Relaxed structures: Mo4AlS8

In Mo4AlS8, every Mo atom was replaced by Cr or W. Each began in the structure of Mo4AlS8, and the atoms and the lattice relaxed within its symmetry.

W4AlS8 (F-43m), relaxed in PBEsol (VASP):
{"group": "F-43m", "cell": {"a": 9.665}, "sites": [["Al", "4d", 0.25, 0.25, 0.75], ["S", "16e", 0.1142, 0.1142, 0.3858], ["S", "16e", 0.1143, 0.1143, 0.8857], ["W", "16e", 0.1471, 0.1471, 0.1471]]}

Cr4AlS8 (F-43m), held on the lattice of Mo4AlS8, spin-polarized, relaxed in PBEsol (VASP):
{"group": "F-43m", "cell": {"a": 9.665}, "sites": [["Al", "4c", 0.25, 0.25, 0.25], ["Cr", "16e", 0.1403, 0.1403, 0.6403], ["S", "16e", 0.1135, 0.1135, 0.3865], ["S", "16e", 0.1262, 0.1262, 0.8738]]}
